Relaxed structures: SrCaMgPSb

In SrCaMgPSb, a fraction x of the Sb atoms was replaced by Bi. Every composition used one cell of 10 atoms with 2 of these sites, and the atoms and the lattice relaxed.

SrCaMgPSb (Cmc21), relaxed in LDA (VASP):
{"group": "Cmc2_1", "cell": {"a": 4.362, "b": 16.463, "c": 7.497}, "sites": [["Ca", "4a", 0, 0.0359, 0.6249], ["Mg", "4a", 0, 0.4034, 0.7951], ["P", "4a", 0, 0.166, 0.3841], ["Sb", "4a", 0, 0.4306, 0.416], ["Sr", "4a", 0, 0.2166, 0.9993]]}

SrCaMgPSb (Cmc21), relaxed in r2SCAN+D3(BJ)-ATM+SOC (our DFT code):
{"group": "Cmc2_1", "cell": {"a": 4.409, "b": 16.755, "c": 7.633}, "sites": [["Ca", "4a", 0, 0.0372, 0.6258], ["Mg", "4a", 0, 0.4035, 0.7946], ["P", "4a", 0, 0.1655, 0.3821], ["Sb", "4a", 0, 0.4322, 0.4192], ["Sr", "4a", 0, 0.2158, 0.9977]]}

SrCaMgPSb (Cmc21), relaxed in OFR2 (VASP):
{"group": "Cmc2_1", "cell": {"a": 4.392, "b": 16.687, "c": 7.609}, "sites": [["Ca", "4a", 0, 0.0374, 0.8746], ["Mg", "4a", 0, 0.4032, 0.7059], ["P", "4a", 0, 0.1663, 0.1172], ["Sb", "4a", 0, 0.4323, 0.081], ["Sr", "4a", 0, 0.2156, 0.5019]]}

Sr2Ca2Mg2P2BiSb (Cm), relaxed in LDA (VASP):
{"group": "Cm", "cell": {"a": 16.498, "b": 4.378, "c": 7.549, "beta": 90.13}, "sites": [["Bi", "2a", 0.0716, 0.5, 0.0868], ["Ca", "2a", 0.0351, 0, 0.3784], ["Ca", "2a", 0.4628, 0.5, 0.8751], ["Mg", "2a", 0.0964, 0.5, 0.7026], ["Mg", "2a", 0.4028, 0, 0.2073], ["P", "2a", 0.1659, 0, 0.6149], ["P", "2a", 0.3342, 0.5, 0.1174], ["Sb", "2a", 0.4298, 0, 0.585], ["Sr", "2a", 0.219, 0, 0.9955], ["Sr", "2a", 0.2825, 0.5, 0.4983]]}

Sr2Ca2Mg2P2BiSb (Cm), relaxed in r2SCAN+D3(BJ)-ATM+SOC (our DFT code):
{"group": "Cm", "cell": {"a": 16.773, "b": 4.425, "c": 7.686, "beta": 90.29}, "sites": [["Bi", "2a", 0.4294, 0, 0.9151], ["Ca", "2a", 0.0381, 0, 0.1256], ["Ca", "2a", 0.464, 0.5, 0.6224], ["Mg", "2a", 0.0968, 0.5, 0.7923], ["Mg", "2a", 0.4038, 0, 0.2965], ["P", "2a", 0.1648, 0, 0.8812], ["P", "2a", 0.3349, 0.5, 0.3826], ["Sb", "2a", 0.0689, 0.5, 0.418], ["Sr", "2a", 0.2175, 0, 0.5019], ["Sr", "2a", 0.2817, 0.5, 0.0032]]}

Sr2Ca2Mg2P2BiSb (Cm), relaxed in OFR2 (VASP):
{"group": "Cm", "cell": {"a": 16.703, "b": 4.41, "c": 7.66, "beta": 90.28}, "sites": [["Bi", "2a", 0.0705, 0.5, 0.0852], ["Ca", "2a", 0.036, 0, 0.3783], ["Ca", "2a", 0.4617, 0.5, 0.8745], ["Mg", "2a", 0.0966, 0.5, 0.7045], ["Mg", "2a", 0.403, 0, 0.2077], ["P", "2a", 0.1659, 0, 0.6168], ["P", "2a", 0.3343, 0.5, 0.118], ["Sb", "2a", 0.4311, 0, 0.5821], ["Sr", "2a", 0.2182, 0, 0.9964], ["Sr", "2a", 0.2828, 0.5, 0.4977]]}

SrCaMgPBi (Cmc21), relaxed in LDA (VASP):
{"group": "Cmc2_1", "cell": {"a": 4.406, "b": 16.418, "c": 7.598}, "sites": [["Bi", "4a", 0, 0.4244, 0.0914], ["Ca", "4a", 0, 0.0341, 0.8789], ["Mg", "4a", 0, 0.4045, 0.7063], ["P", "4a", 0, 0.1633, 0.1167], ["Sr", "4a", 0, 0.223, 0.4873]]}

SrCaMgPBi (Cmc21), relaxed in r2SCAN+D3(BJ)-ATM+SOC (our DFT code):
{"group": "Cmc2_1", "cell": {"a": 4.443, "b": 16.774, "c": 7.739}, "sites": [["Bi", "4a", 0, 0.4276, 0.4132], ["Ca", "4a", 0, 0.0365, 0.622], ["Mg", "4a", 0, 0.4038, 0.794], ["P", "4a", 0, 0.164, 0.3817], ["Sr", "4a", 0, 0.2207, 0.0084]]}
